Relaxed structures: Pb5SnS2Te4

One point defect at a time was put into Pb5SnS2Te4: S-on-Te antisite (site 1 of 4); Pb-on-Te antisite (site 3 of 4). The perfect cell has 24 atoms. Its lattice was held, and the atoms relaxed.

Pb5SnS2Te4 (Pm), relaxed in r2SCAN:
{"group": "Pm", "cell": {"a": 7.719, "b": 4.476, "c": 11.083, "beta": 90.24}, "sites": [["Pb", "1a", 0.3125, 0, 0.8512], ["Pb", "1a", 0.6973, 0, 0.1758], ["Pb", "1a", 0.987, 0, 0.4905], ["Pb", "1b", 0.507, 0.5, 0.5038], ["Pb", "1b", 0.8484, 0.5, 0.8591], ["S", "1a", 0.9968, 0, 0.9953], ["S", "1b", 0.8504, 0.5, 0.314], ["Sn", "1b", 0.1398, 0.5, 0.1733], ["Te", "1a", 0.3284, 0, 0.3141], ["Te", "1a", 0.6653, 0, 0.6709], ["Te", "1b", 0.1661, 0.5, 0.649], ["Te", "1b", 0.501, 0.5, 0.0032]]}

Pb5SnS2Te4 (Pm), relaxed in PBEsol:
{"group": "Pm", "cell": {"a": 7.613, "b": 4.411, "c": 10.806, "beta": 90.09}, "sites": [["Pb", "1a", 0.3157, 0, 0.8425], ["Pb", "1a", 0.6959, 0, 0.1735], ["Pb", "1a", 0.9846, 0, 0.4844], ["Pb", "1b", 0.5149, 0.5, 0.4907], ["Pb", "1b", 0.8483, 0.5, 0.852], ["S", "1a", 0.0033, 0, 0.0076], ["S", "1b", 0.8411, 0.5, 0.3259], ["Sn", "1b", 0.1383, 0.5, 0.161], ["Te", "1a", 0.3285, 0, 0.3191], ["Te", "1a", 0.6659, 0, 0.6795], ["Te", "1b", 0.1673, 0.5, 0.653], ["Te", "1b", 0.4964, 0.5, 0.0108]]}

Pb5SnS2Te4 (Pm), relaxed in r2SCAN+rVV10:
{"group": "Pm", "cell": {"a": 7.667, "b": 4.449, "c": 10.915, "beta": 90.21}, "sites": [["Pb", "1a", 0.3133, 0, 0.847], ["Pb", "1a", 0.6943, 0, 0.1746], ["Pb", "1a", 0.9852, 0, 0.4873], ["Pb", "1b", 0.5103, 0.5, 0.4981], ["Pb", "1b", 0.8482, 0.5, 0.8565], ["S", "1a", 0.0004, 0, 0.0014], ["S", "1b", 0.8481, 0.5, 0.3189], ["Sn", "1b", 0.137, 0.5, 0.1683], ["Te", "1a", 0.3285, 0, 0.3163], ["Te", "1a", 0.6665, 0, 0.6752], ["Te", "1b", 0.168, 0.5, 0.6503], ["Te", "1b", 0.5002, 0.5, 0.0062]]}

A neutral S-on-Te antisite (site 1 of 4) in Pb5SnS2Te4 (Pm), 24-atom cell, relaxed in r2SCAN:
24
Lattice="-7.7187 -4.476 0.0162 7.7187 -4.476 -0.0162 -0.023 -4.476 11.0833" pbc="T T T"
Te -3.869 -6.714 0.024
Sn 1.019 -6.714 1.835
Pb 5.359 -4.542 1.881
Pb -2.36 -4.41 1.897
Sn 1.066 -2.238 1.951
S -1.175 -6.714 3.318
Te -5.205 -4.464 3.477
Te 2.513 -4.488 3.461
S -1.173 -2.238 3.461
Pb -0.071 -8.902 5.489
Pb -3.857 -6.714 5.543
Pb -0.071 -4.526 5.489
Pb 3.86 -6.714 5.619
Te -6.462 -6.714 7.176
Te 1.282 -6.714 7.302
Te 5.105 -8.975 7.42
Te -2.614 -8.929 7.437
Pb -1.209 -11.19 9.511
Pb 2.528 -9.117 9.565
Pb -5.191 -8.787 9.582
Pb -1.308 -6.714 9.592
S -0.065 -8.995 11.035
S 7.654 -8.909 11.019
S -3.77 -6.714 11.016

A neutral S-on-Te antisite (site 1 of 4) in Pb5SnS2Te4 (Pm), 24-atom cell, relaxed in PBEsol:
24
Lattice="-7.6132 -4.4105 0.0057 7.6132 -4.4105 -0.0057 -0.0081 -4.4105 10.8058" pbc="T T T"
S 0.033 -8.817 0.058
Te -3.819 -6.616 0.092
S 0.033 -4.414 0.058
S -3.694 -2.205 0.054
Sn 0.994 -6.616 1.728
Pb 5.215 -4.544 1.783
Pb -2.399 -4.277 1.789
Sn 1.025 -2.205 1.775
S -1.159 -6.616 3.352
Te -5.101 -4.399 3.431
Te 2.512 -4.422 3.426
S -1.179 -2.205 3.504
Pb -0.111 -8.76 5.253
Pb -3.754 -6.616 5.301
Pb -0.111 -4.471 5.253
Pb 3.843 -6.616 5.386
Te -6.339 -6.616 7.015
Te 1.305 -6.616 7.201
Te -2.53 -8.81 7.321
Te 5.084 -8.832 7.315
Pb -1.181 -11.026 9.205
Pb 2.466 -8.946 9.227
Pb -5.147 -8.696 9.233
Pb -1.292 -6.616 9.308

A neutral S-on-Te antisite (site 1 of 4) in Pb5SnS2Te4 (Pm), 24-atom cell, relaxed in r2SCAN+rVV10:
24
Lattice="-7.6665 -4.4486 0.0138 7.6665 -4.4486 -0.0138 -0.0196 -4.4486 10.9152" pbc="T T T"
S -0.004 -8.862 0.002
S -0.004 -4.484 0.002
Te -3.84 -6.673 0.054
Sn 0.983 -6.673 1.768
Pb 5.276 -4.552 1.828
Pb -2.39 -4.345 1.842
Sn 1.045 -2.224 1.869
S -1.171 -6.673 3.32
Te 2.512 -4.46 3.431
Te -5.154 -4.437 3.445
S -1.171 -2.224 3.477
Pb -0.092 -8.839 5.364
Pb -3.809 -6.673 5.394
Pb -0.092 -4.506 5.364
Pb 3.853 -6.673 5.49
Te -6.398 -6.673 7.073
Te 1.302 -6.673 7.234
Te 5.094 -8.918 7.346
Te -2.573 -8.876 7.36
Pb -1.202 -11.122 9.323
Pb 2.49 -9.045 9.38
Pb -5.177 -8.749 9.394
Pb -1.302 -6.673 9.424
S -3.726 -6.673 10.911

A neutral Pb-on-Te antisite (site 3 of 4) in Pb5SnS2Te4 (Pm), 24-atom cell, spin-polarized, relaxed in r2SCAN:
24
Lattice="-7.7187 -4.476 0.0162 7.7187 -4.476 -0.0162 -0.023 -4.476 11.0833" pbc="T T T"
Te -3.816 -2.238 0.036
Te -3.855 -6.714 0.063
Sn 1.086 -6.714 1.897
Pb -2.362 -4.456 1.942
Pb 5.357 -4.496 1.926
Sn 1.083 -2.238 1.938
S -1.136 -6.714 3.438
Te -5.203 -4.476 3.488
Te 2.516 -4.476 3.471
S -1.17 -2.238 3.506
Pb -0.125 -8.892 5.393
Pb -0.125 -4.536 5.393
Pb 4.001 -6.714 5.535
Pb -3.855 -6.714 5.625
Te -6.483 -6.714 7.191
Pb 1.31 -6.714 7.267
Te -2.6 -8.957 7.434
Te 5.119 -8.946 7.417
Pb 2.346 -8.915 9.447
Pb -1.207 -11.19 9.513
Pb -5.372 -8.989 9.463
Pb -1.109 -6.714 9.542
S 7.662 -8.946 11.036
S -0.056 -8.958 11.052

A neutral Pb-on-Te antisite (site 3 of 4) in Pb5SnS2Te4 (Pm), 24-atom cell, spin-polarized, relaxed in PBEsol (doubtful):
24
Lattice="-7.6132 -4.4105 0.0057 7.6132 -4.4105 -0.0057 -0.0081 -4.4105 10.8058" pbc="T T T"
S 0.018 -8.795 0.109
Te -3.847 -6.616 0.143
Te 3.808 -6.616 0.079
S 0.018 -4.437 0.109
Sn 1.051 -6.616 1.72
Sn 1.076 -2.205 1.757
Pb -2.315 -4.384 1.873
Pb 5.298 -4.437 1.867
S -1.192 -6.616 3.445
Te 2.488 -4.407 3.448
Te -5.125 -4.414 3.454
S -1.222 -2.205 3.566
Pb -0.125 -8.765 5.229
Pb -0.125 -4.466 5.229
Pb -3.738 -6.616 5.33
Pb 3.997 -6.616 5.271
Te -6.364 -6.616 7.063
Pb 1.302 -6.616 7.058
Te 5.048 -8.821 7.346
Te -2.565 -8.821 7.352
Pb -5.254 -8.858 9.101
Pb 2.359 -8.784 9.095
Pb -1.181 -11.026 9.21
Pb -1.103 -6.616 9.21

A neutral Pb-on-Te antisite (site 3 of 4) in Pb5SnS2Te4 (Pm), 24-atom cell, spin-polarized, relaxed in r2SCAN+rVV10:
24
Lattice="-7.6665 -4.4486 0.0138 7.6665 -4.4486 -0.0138 -0.0196 -4.4486 10.9152" pbc="T T T"
S -0.009 -8.869 0.04
Te 3.846 -6.673 0.045
S -0.009 -4.476 0.04
Te -3.853 -6.673 0.107
Sn 1.065 -6.673 1.788
Pb 5.326 -4.476 1.882
Pb -2.34 -4.422 1.896
Sn 1.095 -2.224 1.863
S -1.172 -6.673 3.424
Te 2.498 -4.451 3.456
Te -5.168 -4.446 3.47
S -1.197 -2.224 3.538
Pb -0.138 -8.831 5.274
Pb -0.138 -4.515 5.274
Pb 4.004 -6.673 5.42
Pb -3.808 -6.673 5.47
Te -6.435 -6.673 7.109
Pb 1.285 -6.673 7.138
Te -2.582 -8.889 7.387
Te 5.084 -8.905 7.373
Pb -5.3 -8.935 9.236
Pb 2.367 -8.86 9.222
Pb -1.192 -11.122 9.346
Pb -1.093 -6.673 9.367
